Relaxed structures: Li15Si4

In Li15Si4, one Si atom in 8 was replaced by Ge or As. All runs used one cell of 38 atoms, in which the atoms and the lattice relaxed.

Li15Si4 (I-43d), relaxed in PBEsol (GPAW):
{"group": "I-43d", "cell": {"a": 10.585}, "sites": [["Li", "12b", 0, 0.25, 0.875], ["Li", "48e", 0.0364, 0.1221, 0.6547], ["Si", "16c", 0.0422, 0.0422, 0.0422]]}

Ge substituting for Si in Li15Si4 (I-43d), 1 in 8, relaxed in PBEsol (GPAW):
{"group": "R3", "cell": {"a": 14.981, "c": 9.179}, "sites": [["Ge", "3a", 0, 0, 0.4161], ["Li", "9b", 0.0351, 0.8462, 0.3792], ["Li", "9b", 0.0353, 0.1883, 0.8793], ["Li", "9b", 0.046, 0.6773, 0.3358], ["Li", "9b", 0.046, 0.3683, 0.8361], ["Li", "9b", 0.0503, 0.4822, 0.2911], ["Li", "9b", 0.0503, 0.5681, 0.7911], ["Li", "9b", 0.1169, 0.0747, 0.6615], ["Li", "9b", 0.117, 0.0424, 0.1591], ["Li", "9b", 0.166, 0.4573, 0.0832], ["Li", "9b", 0.1665, 0.7086, 0.5834], ["Si", "3a", 0, 0, 0.9157], ["Si", "9b", 0.1383, 0.3613, 0.3614], ["Si", "9b", 0.1384, 0.777, 0.8615]]}

As substituting for Si in Li15Si4 (I-43d), 1 in 8, relaxed in PBEsol (GPAW):
{"group": "R3", "cell": {"a": 14.975, "c": 9.148}, "sites": [["As", "3a", 0, 0, 0.9146], ["Li", "9b", 0.0346, 0.847, 0.8788], ["Li", "9b", 0.0356, 0.1886, 0.3782], ["Li", "9b", 0.0452, 0.4791, 0.7928], ["Li", "9b", 0.0452, 0.6776, 0.8382], ["Li", "9b", 0.0463, 0.3688, 0.3375], ["Li", "9b", 0.0485, 0.5675, 0.2917], ["Li", "9b", 0.117, 0.0744, 0.1608], ["Li", "9b", 0.1171, 0.0416, 0.6568], ["Li", "9b", 0.1646, 0.4565, 0.5826], ["Li", "9b", 0.1657, 0.7067, 0.0831], ["Si", "3a", 0, 0, 0.4133], ["Si", "9b", 0.1387, 0.3616, 0.861], ["Si", "9b", 0.1392, 0.7763, 0.3626]]}
